Relaxed structures from a DFT study of C on Ge's site in GeSi (F-43m)

They can include metastable forms and reference structures, such as a clean host or a free molecule. Learned potentials proposed many of the starting structures, and made any amorphous part.

A periodic cell (CGe26Si27, charge -4), relaxed in HSE06:
54
Lattice="-8.3202 0 8.3202 0 8.3202 8.3202 -8.3202 8.3202 0" pbc="T T T"
Ge -8.312 11.008 2.706
Ge -5.527 2.759 2.78
Si -6.912 6.962 4.092
Si -9.728 9.706 4.119
Si -4.151 4.198 4.154
Ge -2.772 2.762 5.531
Ge -5.541 5.591 5.541
Ge -8.317 8.309 5.512
Si -6.891 4.154 6.907
Si -9.702 6.923 6.918
Si -4.096 6.957 6.913
Si -12.499 9.708 6.897
Si -6.92 9.7 6.921
Si -9.707 12.511 6.916
Ge -8.312 5.507 8.311
Ge -11.108 8.309 8.306
Ge -5.516 8.304 8.318
Ge -13.913 11.006 8.318
Ge -2.71 11.005 8.336
Ge -8.31 11.1 8.317
C -8.321 16.374 8.315
Ge -11.044 13.91 8.362
Si -15.737 9.612 9.209
Si -9.487 15.42 9.47
Si -9.722 4.158 9.73
Si -6.922 6.92 9.707
Si -12.531 6.965 9.709
Si -9.704 9.698 9.709
Si -4.13 9.697 9.739
Si -12.484 12.46 9.672
Si -6.907 12.511 9.715
Ge -14.038 8.45 10.903
Ge -11.001 16.53 11.004
Ge -11.088 5.593 11.083
Ge -8.308 8.305 11.116
Ge -11.111 11.076 11.106
Ge -13.838 13.846 11.105
Ge -8.363 13.908 11.053
Si -9.717 6.959 12.532
Si -12.475 9.628 12.469
Si -6.881 9.692 12.503
Si -9.678 12.448 12.489
Si -15.272 12.46 12.461
Si -12.474 15.31 12.467
Ge -13.84 11.075 13.833
Ge -11.107 13.849 13.838
Ge -8.284 11.001 13.92
Ge -16.585 13.914 13.901
Ge -10.921 8.439 14.033
Ge -13.931 16.526 13.95
Si -12.461 12.453 15.265
Si -15.479 15.43 15.464
Si -9.216 9.621 15.73
Ge -13.895 13.915 16.579

A periodic cell (CGe26Si27, charge -3, net moment 1 μB), relaxed in HSE06:
54
Lattice="-8.3202 0 8.3202 0 8.3202 8.3202 -8.3202 8.3202 0" pbc="T T T"
Ge -2.709 2.698 0.028
Ge -8.327 11.025 2.717
Ge -5.525 2.758 2.779
Si -6.906 6.968 4.092
Si -9.721 9.704 4.133
Si -4.152 4.196 4.154
Ge -2.775 2.762 5.53
Ge -5.538 5.597 5.534
Ge -8.312 8.304 5.517
Ge -8.273 2.697 5.597
Si -6.888 4.169 6.904
Si -9.701 6.923 6.922
Si -4.1 6.963 6.903
Si -12.489 9.707 6.908
Si -6.915 9.699 6.916
Si -9.707 12.494 6.917
Ge -8.312 5.511 8.313
Ge -11.104 8.305 8.312
Ge -5.52 8.3 8.312
Ge -13.906 11.026 8.304
Ge -8.311 11.087 8.315
Ge -11.049 13.903 8.334
C -8.318 16.378 8.309
Si -15.737 9.639 9.209
Si -9.483 15.387 9.467
Si -9.725 4.17 9.735
Si -6.922 6.921 9.706
Si -12.53 6.969 9.716
Si -9.708 9.7 9.711
Si -4.136 9.693 9.728
Si -12.475 12.462 9.677
Si -6.913 12.491 9.714
Ge -14.042 8.45 10.9
Ge -11.001 16.557 11.008
Ge -11.093 5.598 11.088
Ge -8.314 8.301 11.109
Ge -11.114 11.072 11.111
Ge -13.844 13.842 11.101
Ge -8.337 13.898 11.056
Si -9.725 6.965 12.528
Si -12.479 9.621 12.466
Si -6.894 9.692 12.492
Si -9.68 12.448 12.484
Si -15.268 12.46 12.468
Si -12.472 15.287 12.474
Ge -13.835 11.071 13.831
Ge -11.098 13.842 13.847
Ge -16.613 13.903 13.894
Ge -13.933 16.559 13.949
Ge -10.923 8.441 14.028
Si -12.463 12.45 15.264
Si -15.476 15.389 15.464
Si -9.213 9.641 15.73
Ge -13.891 13.899 16.608

A periodic cell (CGe26Si27), relaxed in DD-RSH-CAM:
54
Lattice="-8.3202 0 8.3202 0 8.3202 8.3202 -8.3202 8.3202 0" pbc="T T T"
Ge -2.71 2.712 0.013
Ge -2.719 0.01 2.717
Ge -0.01 2.715 2.712
Ge -5.601 8.32 2.718
Ge -5.548 2.777 2.773
Ge -2.775 5.549 2.776
Si -4.16 4.165 4.16
Si -6.932 6.934 4.155
Si -9.71 9.716 4.16
Ge -2.772 2.778 5.547
Ge -5.544 5.549 5.544
Ge -8.318 8.318 5.543
Ge -5.545 11.088 5.548
Ge -5.601 0.01 5.604
Ge -8.309 2.714 5.61
Ge -2.716 8.317 5.605
Si -6.929 4.168 6.93
Si -9.706 6.939 6.934
Si -4.157 6.935 6.932
Si -12.478 9.716 6.931
Si -6.936 9.711 6.935
Si -9.707 12.494 6.931
Ge -5.608 2.713 8.308
Ge -8.32 5.544 8.32
Ge -2.725 5.598 8.325
Ge -11.095 8.319 8.322
Ge -5.545 8.319 8.319
Ge -8.319 11.1 8.32
C -8.317 16.614 8.323
Si -15.466 9.503 9.492
Si -9.507 15.467 9.503
Si -9.709 4.168 9.711
Si -12.483 6.935 9.709
Si -6.933 6.938 9.708
Si -9.703 9.711 9.706
Si -4.162 9.715 9.71
Si -12.479 12.478 9.708
Si -6.932 12.495 9.711
Ge -8.331 13.917 11.046
Ge -8.321 8.319 11.098
Ge -11.094 11.088 11.094
Ge -13.864 13.863 11.096
Si -9.707 6.934 12.485
Si -12.479 9.704 12.482
Si -6.929 9.716 12.482
Si -15.251 12.478 12.482
Si -9.708 12.478 12.481
Si -12.479 15.259 12.481
Ge -16.631 13.918 13.915
Ge -11.095 13.864 13.866
Si -12.479 12.479 15.255
Si -9.492 9.501 15.471
Si -15.454 15.468 15.457
Ge -13.914 13.917 16.634

A periodic cell (CGe26Si27, charge -1, net moment 1 μB), relaxed in DD-RSH-CAM:
54
Lattice="-8.3202 0 8.3202 0 8.3202 8.3202 -8.3202 8.3202 0" pbc="T T T"
Ge -2.709 2.699 0.014
Ge -0.007 2.701 2.707
Ge -5.549 2.779 2.774
Si -6.94 6.931 4.149
Si -9.728 9.711 4.144
Si -4.16 4.171 4.16
Ge -2.769 2.781 5.547
Ge -5.548 5.551 5.547
Ge -8.325 8.324 5.536
Ge -5.546 11.088 5.548
Ge -8.31 2.701 5.613
Ge -2.712 8.319 5.611
Si -6.931 4.164 6.932
Si -9.711 6.937 6.927
Si -4.153 6.932 6.941
Si -12.49 9.711 6.911
Si -6.937 9.71 6.938
Si -9.709 12.511 6.932
Ge -5.611 2.7 8.309
Ge -8.321 5.546 8.319
Ge -11.101 8.324 8.314
Ge -5.538 8.325 8.327
Ge -8.319 11.109 8.322
C -8.315 16.612 8.325
Ge -11.039 13.93 8.353
Si -15.472 9.498 9.483
Si -9.517 15.516 9.506
Si -9.708 4.163 9.71
Si -12.487 6.932 9.7
Si -6.93 6.938 9.712
Si -9.701 9.71 9.704
Si -4.148 9.71 9.733
Si -12.485 12.474 9.701
Si -6.928 12.511 9.711
Ge -13.924 8.321 11.033
Ge -8.357 13.928 11.035
Ge -11.045 16.597 11.045
Ge -11.092 5.551 11.093
Ge -8.314 8.325 11.106
Ge -11.094 11.089 11.093
Ge -13.86 13.859 11.102
Si -9.7 6.931 12.491
Si -12.478 9.699 12.482
Si -6.909 9.71 12.497
Si -15.259 12.474 12.478
Si -9.701 12.474 12.484
Si -12.482 15.274 12.479
Ge -16.606 13.93 13.925
Ge -11.102 13.86 13.857
Ge -13.912 16.597 13.919
Si -12.475 12.474 15.26
Si -15.449 15.517 15.45
Si -9.485 9.496 15.481
Ge -13.922 13.929 16.606

A periodic cell (CGe26Si27, charge -2), relaxed in DD-RSH-CAM:
54
Lattice="-8.3202 0 8.3202 0 8.3202 8.3202 -8.3202 8.3202 0" pbc="T T T"
Ge -8.323 11.003 2.699
Ge -5.549 2.78 2.775
Si -6.947 6.93 4.142
Si -9.746 9.71 4.132
Si -4.159 4.178 4.16
Ge -2.767 2.785 5.547
Ge -5.554 5.551 5.55
Ge -8.334 8.329 5.529
Ge -5.548 11.09 5.548
Ge -2.706 8.319 5.617
Si -6.932 4.158 6.935
Si -9.716 6.934 6.92
Si -4.15 6.929 6.947
Si -12.499 9.712 6.894
Si -6.94 9.708 6.94
Si -9.712 12.528 6.932
Ge -8.32 5.545 8.317
Ge -11.105 8.329 8.306
Ge -5.533 8.33 8.336
Ge -13.936 11.002 8.312
Ge -2.706 11.003 8.338
Ge -8.318 11.12 8.322
C -8.312 16.598 8.327
Ge -11.036 13.943 8.378
Si -15.482 9.486 9.463
Si -9.521 15.566 9.493
Si -9.704 4.159 9.707
Si -12.489 6.931 9.694
Si -6.926 6.935 9.716
Si -9.698 9.709 9.703
Si -12.492 12.469 9.693
Si -6.924 12.526 9.715
Si -4.137 9.708 9.753
Ge -13.929 8.324 11.027
Ge -8.382 13.944 11.022
Ge -11.086 5.551 11.089
Ge -8.304 8.331 11.113
Ge -11.095 11.09 11.091
Ge -13.856 13.853 11.108
Ge -11.049 16.555 11.05
Si -9.692 6.929 12.497
Si -12.478 9.695 12.484
Si -6.888 9.709 12.511
Si -15.269 12.471 12.476
Si -9.692 12.47 12.484
Si -12.484 15.284 12.477
Ge -11.109 13.853 13.848
Ge -8.309 11.003 13.939
Ge -16.581 13.947 13.938
Ge -13.905 16.556 13.918
Si -12.471 12.469 15.267
Si -9.477 9.486 15.498
Si -15.449 15.567 15.457
Ge -13.927 13.94 16.585

A periodic cell (CGe26Si27, charge -4), relaxed in DD-RSH-CAM:
54
Lattice="-8.3202 0 8.3202 0 8.3202 8.3202 -8.3202 8.3202 0" pbc="T T T"
Ge -8.309 11.005 2.7
Ge -5.527 2.759 2.779
Si -6.911 6.964 4.088
Si -9.726 9.707 4.118
Si -4.151 4.2 4.154
Ge -2.772 2.763 5.531
Ge -5.54 5.595 5.54
Ge -8.316 8.307 5.511
Si -6.889 4.157 6.906
Si -9.702 6.923 6.919
Si -4.093 6.959 6.913
Si -12.5 9.71 6.899
Si -6.92 9.701 6.921
Si -9.706 12.514 6.917
Ge -8.312 5.503 8.311
Ge -11.109 8.307 8.306
Ge -5.515 8.303 8.317
Ge -13.919 11.003 8.32
Ge -2.705 11.002 8.334
Ge -8.309 11.101 8.318
C -8.321 16.376 8.315
Ge -11.044 13.91 8.366
Si -15.733 9.605 9.212
Si -9.485 15.421 9.468
Si -9.724 4.161 9.732
Si -6.923 6.92 9.706
Si -12.535 6.968 9.709
Si -9.703 9.699 9.709
Si -4.129 9.698 9.737
Si -12.486 12.458 9.671
Si -6.908 12.514 9.716
Ge -14.04 8.456 10.901
Ge -10.999 16.531 11.003
Ge -11.089 5.598 11.084
Ge -8.309 8.303 11.116
Ge -11.113 11.075 11.107
Ge -13.839 13.844 11.104
Ge -8.367 13.907 11.054
Si -9.718 6.961 12.535
Si -12.475 9.624 12.469
Si -6.882 9.693 12.503
Si -9.678 12.445 12.492
Si -15.273 12.458 12.459
Si -12.473 15.309 12.468
Ge -13.838 11.074 13.831
Ge -11.107 13.847 13.839
Ge -8.286 10.997 13.925
Ge -16.581 13.914 13.9
Ge -10.918 8.445 14.035
Ge -13.932 16.527 13.952
Si -12.459 12.45 15.266
Si -15.48 15.43 15.466
Si -9.22 9.614 15.727
Ge -13.894 13.914 16.575

A periodic cell (CGe26Si27, charge -3, net moment 1 μB), relaxed in DD-RSH-CAM:
54
Lattice="-8.3202 0 8.3202 0 8.3202 8.3202 -8.3202 8.3202 0" pbc="T T T"
Ge -2.703 2.698 0.026
Ge -0.005 2.706 2.711
Ge -5.525 2.753 2.779
Si -6.917 6.966 4.095
Si -9.718 9.706 4.132
Si -4.152 4.191 4.153
Ge -2.775 2.759 5.53
Ge -5.531 5.602 5.528
Ge -8.316 8.306 5.521
Ge -8.275 2.698 5.603
Si -6.885 4.177 6.9
Si -9.698 6.92 6.924
Si -4.102 6.962 6.913
Si -12.49 9.709 6.911
Si -6.92 9.699 6.922
Si -9.707 12.493 6.917
Ge -8.313 5.506 8.313
Ge -11.1 8.306 8.308
Ge -5.524 8.301 8.316
Ge -13.911 11.027 8.306
Ge -8.311 11.091 8.314
Ge -11.046 13.899 8.338
C -8.318 16.381 8.309
Si -15.732 9.632 9.214
Si -9.482 15.389 9.465
Si -9.729 4.178 9.738
Si -6.925 6.917 9.703
Si -12.528 6.967 9.706
Si -9.702 9.7 9.706
Si -4.134 9.694 9.725
Si -12.479 12.463 9.678
Si -6.912 12.488 9.714
Ge -14.039 8.442 10.903
Ge -11 16.56 11.006
Ge -11.099 5.603 11.094
Ge -8.31 8.302 11.105
Ge -11.107 11.074 11.104
Ge -13.845 13.844 11.1
Ge -8.342 13.895 11.052
Si -9.714 6.963 12.526
Si -12.48 9.633 12.465
Si -6.897 9.693 12.494
Si -9.68 12.449 12.488
Si -15.267 12.461 12.465
Si -12.471 15.285 12.474
Ge -13.842 11.074 13.838
Ge -11.097 13.843 13.849
Ge -16.608 13.9 13.898
Ge -10.926 8.435 14.025
Ge -13.933 16.561 13.951
Si -12.459 12.451 15.265
Si -15.479 15.39 15.466
Si -9.218 9.633 15.726
Ge -13.896 13.896 16.603
